Relaxed structures: WMo

A uniaxial stress strained WMo along [001]. Positive strain is tensile. Indices refer to the conventional cell of the ordered crystal (Cmmm). On the cubic axes of the simpler crystal in which W and Mo aren't told apart, [001] is of the type <110>. The atoms and the rest of the lattice relaxed, so that the only stress is the imposed one.

WMo (Cmmm), -1.6% uniaxial strain along [001], relaxed in PBE:
{"group": "Cmmm", "cell": {"a": 3.186, "b": 4.517, "c": 4.411}, "sites": [["Mo", "2c", 0, 0.5, 0.5], ["W", "2a", 0, 0, 0]]}

WMo (Cmmm), -0.8% uniaxial strain along [001], relaxed in PBE:
{"group": "Cmmm", "cell": {"a": 3.179, "b": 4.503, "c": 4.446}, "sites": [["Mo", "2c", 0, 0.5, 0.5], ["W", "2a", 0, 0, 0]]}

WMo (Cmmm), +0.8% uniaxial strain along [001], relaxed in PBE:
{"group": "Cmmm", "cell": {"a": 3.167, "b": 4.476, "c": 4.518}, "sites": [["Mo", "2c", 0, 0.5, 0.5], ["W", "2a", 0, 0, 0]]}

WMo (Cmmm), +1.6% uniaxial strain along [001], relaxed in PBE:
{"group": "Cmmm", "cell": {"a": 3.161, "b": 4.463, "c": 4.554}, "sites": [["Mo", "2c", 0, 0.5, 0.5], ["W", "2a", 0, 0, 0]]}

WMo (Cmmm), +1.6% uniaxial strain along [001], other dimensions held, relaxed in PBE:
{"group": "Cmmm", "cell": {"a": 3.173, "b": 4.49, "c": 4.554}, "sites": [["Mo", "2c", 0, 0.5, 0.5], ["W", "2a", 0, 0, 0]]}
